VWCo2Si2 (Pmc21)

The starting structure is that of VCoSi (Pnma), with 1/2 of the V replaced by W in one ordered arrangement.

How was it computed?
PBEsol: plane-wave DFT, gave the structure
PET-OMat-S: machine-learned potential, relaxed for itself
r2SCAN: meta-GGA DFT, at the PBEsol geometry

Computing times, on virtual CPUs of a shared Intel Xeon (Granite Rapids) server
Method | k-points | One run
PBEsol | 9×5×5 | 2.9 min on 1 CPU
r2SCAN | 9×5×5 | 92 s on 1 CPU
PET-OMat-S | n/a | under 1 s on 1 CPU
One run is the wall time to compute the 12-atom cell from scratch, at fixed geometry with those k-points, plus any analysis of its bands, orbitals and charges, which differs between methods.

The density of states is a broadened average over interpolated bands, and can be 20% or more from the value at the Fermi level itself. The properties listed below are for a state with no moment on Co.

Where are the atoms?
The crystal is orthorhombic, Pmc21 (No. 26), with a = 3.531 Å, b = 6.814 Å, c = 5.972 Å. Its sites are Si 2b (1/2, 0.370, 0.227), 2a (0, 0.119, 0.773); V 2b (1/2, 0.077, 0.477); Co 2b (1/2, 0.691, 0.354), 2a (0, 0.189, 0.143); W 2a (0, 0.580, 0.027).

What does the calculation predict?
Property | PBEsol | PET-OMat-S | r2SCAN
Formation energy (eV/atom) | −0.571 | −0.512 | n/a
Volume per atom (Å³) | 11.97 | 12.34 | n/a
Bulk modulus (GPa) | 257 | 232 | n/a
Density of states within 0.4 eV of E_F (states/eV per atom) | 0.68 | n/a | 0.60
Shear modulus (GPa) | 131 | 125 | n/a
Debye temperature from elasticity (K) | 540 | 529 | n/a
Highest phonon at Γ (cm⁻¹) | 478 | 457 | n/a

It has no band gap in PBEsol, and the states at the Fermi level are mainly Co d and V d.

What is known of its stability?
At 0 K, PBEsol finds no imaginary vibration at the zone centre.